Crystal record: C24H20ClNO2Se2 (P-1)

This crystal was built from C24H20ClNO2S2 (P-1) by replacing S by Se. The last rVV10 run on this cell left a force of 0.07 eV/Å, so it isn't at rest in the electronic state that this run found.

Structure relaxed by rVV10 in our DFT code. Relaxed separately: the hybrid HSE06+D3(BJ) (our DFT code).

Computing times, on virtual CPUs of a shared AMD EPYC server
Method | k-points | One run
rVV10 (our DFT code) | 3×3×2 | 93 s on 4 CPUs
r2SCAN+D3(BJ) (our DFT code) | 3×3×2 | 1.9 min on 4 CPUs
mTASK (VASP) | 3×3×2 | not given
HSE06+D3(BJ) (our DFT code) | 2×2×2 | 2 min on 6 CPUs
HSE06+D3(BJ) (VASP) | 2×2×2 | not given
One run is the wall time to compute the 100-atom cell from scratch, at fixed geometry with those k-points, plus any analysis of its bands, orbitals and charges, which differs between methods. Semilocal runs correct the energies, forces and stresses of HSE06+D3(BJ) (our DFT code) and HSE06+D3(BJ) (VASP) for a coarse k-mesh, and a single run's time leaves them out.

The formation energy's elemental references include diamond-cubic C. HSE06+D3(BJ) (our DFT code): In tests on layered crystals, this functional made a layer's own lattice about 1% too small, and put the layers about 3% too close. The HSE06+D3(BJ) k-mesh is coarse, which can put its gap about 0.05 eV off.

Property | rVV10 | HSE06+D3(BJ)
Band gap (eV) | 0.81 | 1.51
Formation energy (eV/atom) | −0.117 | −0.048
Volume per atom (Å³) | 10.72 | 10.95
Bulk modulus (GPa) | 9 | n/a

In rVV10 the gap is indirect; the valence edge is mainly C p and Se p; the conduction edge is mainly C p. The hybrid M08-SO in the program VASP has no result, as it failed a test of convergence. The machine-learned potential MACE-MPA-0+D3(BJ) has no result, as its relaxation didn't settle in 90 steps.

At 0 K, rVV10 finds no imaginary vibration at the zone centre.

The crystal is triclinic (P-1). Its primitive cell in extended XYZ format, in Å:
100
Lattice="9.2334 0.1365 0.2293 1.4511 9.3832 0.0144 3.6964 2.798 12.4926" pbc="T T T"
H 9.802 8.711 12.612
H 4.578 3.606 0.124
H 8.19 10.22 11.396
H 6.191 2.098 1.34
H 2.202 1.999 1.611
H 12.179 10.318 11.125
H 9.761 3.526 0.532
H 4.62 8.792 12.204
H 7.98 5.685 5.349
H 6.401 6.632 7.387
H 9.224 6.357 4.329
H 5.157 5.961 8.407
H 9.475 7.089 6.755
H 4.906 5.229 5.981
H 9.264 8.478 5.671
H 5.117 3.839 7.065
H 7.907 7.918 6.655
H 6.474 4.4 6.081
H 7.541 5.094 1.296
H 6.84 7.224 11.44
H 8.746 5.381 2.534
H 5.635 6.937 10.202
H 5.08 4.559 2.698
H 9.301 7.758 10.038
H 4.132 2.634 3.912
H 10.249 9.684 8.825
H 7.11 10.412 5.111
H 7.271 1.906 7.625
H 8.121 1.408 5.034
H 6.26 10.909 7.702
H 10.358 5.748 8.751
H 4.023 6.57 3.985
H 11.798 6.25 7.886
H 2.583 6.068 4.85
H 10.336 3.56 7.442
H 4.044 8.758 5.294
H 10.25 4.958 6.362
H 4.131 7.36 6.374
H 2.55 3.939 6.329
H 11.831 8.379 6.407
C 6.113 7.238 1.893
C 8.268 5.08 10.843
C 5.708 6.819 0.576
C 8.673 5.499 12.16
C 8.538 10.44 12.405
C 5.842 1.878 0.331
C 4.449 8.84 0.592
C 9.932 3.478 12.144
C 2.152 0.421 0.074
C 12.229 11.896 12.662
C 1.787 1.663 0.662
C 12.594 10.655 12.074
C 4.581 5.219 12.446
C 9.8 7.099 0.291
C 4.13 4.664 11.21
C 10.251 7.654 1.526
C 6.99 6.599 2.743
C 7.391 5.718 9.993
C 7.275 7.217 4.055
C 7.105 5.1 8.681
C 8.359 6.641 4.947
C 6.022 5.677 7.789
C 8.773 7.584 6.073
C 5.608 4.734 6.663
C 7.664 5.293 2.37
C 6.717 7.025 10.366
C 7.135 4.106 3.163
C 7.246 8.212 9.573
C 5.749 3.876 3.221
C 8.631 8.441 9.515
C 5.212 2.785 3.905
C 9.169 9.532 8.831
C 6.059 1.896 4.574
C 8.322 10.422 8.163
C 7.44 2.101 4.543
C 6.941 10.217 8.194
C 7.962 3.192 3.84
C 6.419 9.126 8.896
C 12.459 5.369 10.53
C 1.922 6.949 2.206
C 11.873 6.616 10.841
C 2.508 5.702 1.895
C 12.142 4.681 9.276
C 2.239 7.637 3.46
C 11.256 5.356 8.246
C 3.125 6.961 4.49
C 10.89 4.436 7.083
C 3.491 7.882 5.653
N 11.4 7.648 11.126
N 2.981 4.669 1.61
O 6.631 8.218 4.425
O 7.75 4.099 8.311
O 3.415 3.425 8.824
O 10.966 8.892 3.912
Se 5.272 8.914 2.348
Se 9.109 3.403 10.388
Se 4.941 2.987 10.854
Se 9.44 9.331 1.882
Cl 9.713 3.381 3.814
Cl 4.668 8.936 8.923